Mg3Cu4O7 (R3m)

Mg3Cu4O7 was derived from Mg3Zn4O7 (R3m; itself made from ZnO by substitution) by replacing Zn by Cu.

How was it computed?
The geometry is from PBE (VASP, 520 eV cutoff) under symmetry constraints. Values from the machine-learned potential MACE-MPA-0 follow a separate relaxation.

Computing times, on virtual CPUs of a shared server
Method | k-points | One run
PBE (VASP) | 10×10×10 | 6.9 min on 16 CPUs
MACE-MPA-0 | n/a | under 1 s on 1 CPU
One run is the wall time to compute the 14-atom cell from scratch, at fixed geometry with those k-points, plus any analysis of its bands, orbitals and charges, which differs between methods.

The density of states is a broadened average over interpolated bands, and can be 20% or more from the value at the Fermi level itself. PBE often misses the gap of magnetic compounds like this one. The spins were started parallel, and another order may lie lower.

Where are the atoms?
The crystal is trigonal, R3m (No. 160, hexagonal axes), with a = 3.236 Å, c = 55.042 Å. Its sites are O 3a (0, 0, 0.6773), 3a (0, 0, 0.3925), 3a (0, 0, 0.1075), 3a (0, 0, 0.8215), 3a (0, 0, 0.5364), 3a (0, 0, 0.2499), 3a (0, 0, 0.9632); Mg 3a (0, 0, 0.7138), 3a (0, 0, 0.4288), 3a (0, 0, 0.1439); Cu 3a (0, 0, 0.9998), 3a (0, 0, 0.8578), 3a (0, 0, 0.5718), 3a (0, 0, 0.2857).

What is known of its stability?
At 0 K, MACE-MPA-0 finds no imaginary vibration in a supercell of 56 atoms.

What does the calculation predict?
Property | Method and value
Formation energy (eV/atom) | PBE gives −1.368, MACE-MPA-0 gives −1.481
Spin moment per atom (μB) | PBE gives 0.07
Volume per atom (Å³) | PBE gives 11.89, MACE-MPA-0 gives 11.94
Bulk modulus (GPa) | MACE-MPA-0 gives 121
Density of states within 0.4 eV of E_F (states/eV per atom) | PBE gives 0.66

It has no band gap in PBE, and the states at the Fermi level are mainly Cu d and O p.